Relaxed structures: Y8BTe4S3

One point defect at a time was put into Y8BTe4S3: Y vacancy (3-fold site); Y vacancy (6-fold site); Te vacancy (site 1 of 2). The perfect cell has 32 atoms. Its lattice was held, and the atoms relaxed.

A neutral Y vacancy (3-fold site) in Y8BTe4S3 (R-3m), 32-atom cell, relaxed in r2SCAN:
{"group": "R3m", "cell": {"a": 8.122, "c": 41.909}, "sites": [["B", "3a", 0, 0, 0.0003], ["B", "3a", 0, 0, 0.5007], ["S", "9b", 0.1679, 0.3358, 0.333], ["S", "9b", 0.1723, 0.3446, 0.833], ["Te", "3a", 0, 0, 0.2506], ["Te", "3a", 0, 0, 0.7505], ["Te", "9b", 0.1695, 0.3389, 0.0835], ["Te", "9b", 0.1707, 0.3414, 0.583], ["Y", "3a", 0, 0, 0.1292], ["Y", "3a", 0, 0, 0.3674], ["Y", "3a", 0, 0, 0.6296], ["Y", "9b", 0.0184, 0.5092, 0.1338], ["Y", "9b", 0.0218, 0.5109, 0.6321], ["Y", "9b", 0.1756, 0.3513, 0.2024], ["Y", "9b", 0.1783, 0.3565, 0.7007]]}

A neutral Y vacancy (3-fold site) in Y8BTe4S3 (R-3m), 32-atom cell, relaxed in PBEsol:
{"group": "R3m", "cell": {"a": 7.993, "c": 41.487}, "sites": [["B", "3a", 0, 0, 0.4994], ["B", "3a", 0, 0, 0.9996], ["S", "9b", 0.0029, 0.5014, 0.0004], ["S", "9b", 0.0078, 0.5039, 0.4999], ["Te", "3a", 0, 0, 0.2495], ["Te", "3a", 0, 0, 0.7494], ["Te", "9b", 0.0054, 0.5027, 0.2499], ["Te", "9b", 0.0115, 0.5057, 0.7507], ["Y", "3a", 0, 0, 0.3707], ["Y", "3a", 0, 0, 0.6327], ["Y", "3a", 0, 0, 0.8702], ["Y", "9b", 0.0164, 0.5082, 0.131], ["Y", "9b", 0.0203, 0.5102, 0.6325], ["Y", "9b", 0.175, 0.3501, 0.1996], ["Y", "9b", 0.1764, 0.3527, 0.7013]]}

A neutral Y vacancy (6-fold site) in Y8BTe4S3 (R-3m), 32-atom cell, relaxed in r2SCAN:
31
Lattice="-8.1222 0 0 -4.0611 7.034 0 4.0611 2.3447 -13.9695" pbc="T T T"
S -2.021 5.856 -13.954
Y -6.218 8.279 -12.573
Y -4.055 4.522 -12.544
Y 0.01 4.683 -12.489
Y -1.883 8.285 -12.544
Te -2.03 3.479 -10.473
Te -4.088 7.05 -10.493
Te -8.089 7.052 -10.473
Te -6.089 3.515 -10.447
Y -1.93 5.804 -8.47
Y -4.08 2.356 -8.39
Y 0.008 2.564 -8.32
Y -6.278 5.745 -8.32
B -0.177 4.792 -7.093
S -4.046 4.736 -6.994
S -2.063 8.17 -6.994
S -2.032 1.173 -6.935
Y -1.916 3.62 -5.528
Y -8.154 6.883 -5.528
Y -4.063 7.035 -5.441
Te -8.035 2.387 -3.537
Te -6.085 5.765 -3.537
Te -10.143 5.856 -3.469
Te -4.023 2.323 -3.442
Y -6.198 1.122 -1.464
Y -1.879 1.085 -1.523
Y -8.084 4.667 -1.506
Y -4.07 4.807 -1.464
S -10.136 3.503 -0.016
B -12.168 7.025 -0.001
S -8.102 7.027 -0.016

A neutral Y vacancy (6-fold site) in Y8BTe4S3 (R-3m), 32-atom cell, relaxed in PBEsol:
31
Lattice="-7.9933 0 0 -3.9966 6.9224 0 3.9966 2.3075 -13.829" pbc="T T T"
S -1.99 5.764 -13.815
Y -3.992 4.469 -12.413
Y 0.009 4.61 -12.367
Y -6.104 8.139 -12.446
Y -1.869 8.145 -12.413
Te -1.997 3.423 -10.366
Te -7.96 6.941 -10.366
Te -4.027 6.94 -10.375
Te -5.992 3.459 -10.345
Y -1.908 5.717 -8.38
Y -4.014 2.318 -8.303
Y 0.01 2.497 -8.247
Y -6.154 5.665 -8.247
B -0.167 4.711 -7.012
S -2 1.155 -6.869
S -3.992 4.65 -6.905
S -2.026 8.054 -6.905
Y -1.899 3.549 -5.466
Y -8.019 6.792 -5.466
Y -4.003 6.926 -5.389
Te -7.889 2.363 -3.512
Te -5.99 5.651 -3.512
Te -3.976 2.296 -3.427
Te -9.982 5.763 -3.435
Y -6.087 1.107 -1.45
Y -1.86 1.074 -1.52
Y -7.962 4.597 -1.482
Y -4.002 4.718 -1.45
S -1.985 3.441 -0.02
B -11.977 6.915 -0.003
S -7.969 6.921 -0.02

A neutral Te vacancy (site 1 of 2) in Y8BTe4S3 (R-3m), 32-atom cell, relaxed in r2SCAN:
{"group": "R-3m", "cell": {"a": 8.122, "c": 41.909}, "sites": [["B", "6c", 0, 0, 0.2495], ["S", "18h", 0.0027, 0.5013, 0.7501], ["Te", "3a", 0, 0, 0], ["Te", "9d", 0, 0.5, 0.5], ["Te", "9e", 0, 0.5, 0], ["Y", "6c", 0, 0, 0.1179], ["Y", "6c", 0, 0, 0.3833], ["Y", "18h", 0.0199, 0.5099, 0.8831], ["Y", "18h", 0.0214, 0.5107, 0.3828]]}

A neutral Te vacancy (site 1 of 2) in Y8BTe4S3 (R-3m), 32-atom cell, relaxed in PBEsol:
{"group": "R-3m", "cell": {"a": 7.993, "c": 41.487}, "sites": [["B", "6c", 0, 0, 0.2506], ["S", "18h", 0.0015, 0.5007, 0.2502], ["Te", "3b", 0, 0, 0.5], ["Te", "9d", 0, 0.5, 0.5], ["Te", "9e", 0, 0.5, 0], ["Y", "6c", 0, 0, 0.117], ["Y", "6c", 0, 0, 0.3822], ["Y", "18h", 0.0186, 0.5093, 0.8827], ["Y", "18h", 0.0189, 0.5095, 0.383]]}
